Relaxed structures: RuAl

In RuAl, a fraction x of the Al atoms was replaced by Ti. Every composition used one cell of 6 atoms with 3 of these sites, and the atoms and the lattice relaxed.

RuAl (R-3m), relaxed in PBEsol (VASP):
{"group": "R-3m", "cell": {"a": 4.21, "c": 5.152}, "sites": [["Al", "3a", 0, 0, 0], ["Ru", "3b", 0, 0, 0.5]]}

Ru3Ti2Al (P-3m1), relaxed in PBEsol (VASP):
{"group": "P-3m1", "cell": {"a": 4.294, "c": 5.175}, "sites": [["Al", "1b", 0, 0, 0.5], ["Ru", "1a", 0, 0, 0], ["Ru", "2d", "1/3", "2/3", 0.6741], ["Ti", "2d", "1/3", "2/3", 0.1777]]}

RuTi (R-3m), relaxed in PBEsol (VASP):
{"group": "R-3m", "cell": {"a": 4.304, "c": 5.277}, "sites": [["Ru", "3b", 0, 0, 0.5], ["Ti", "3a", 0, 0, 0]]}
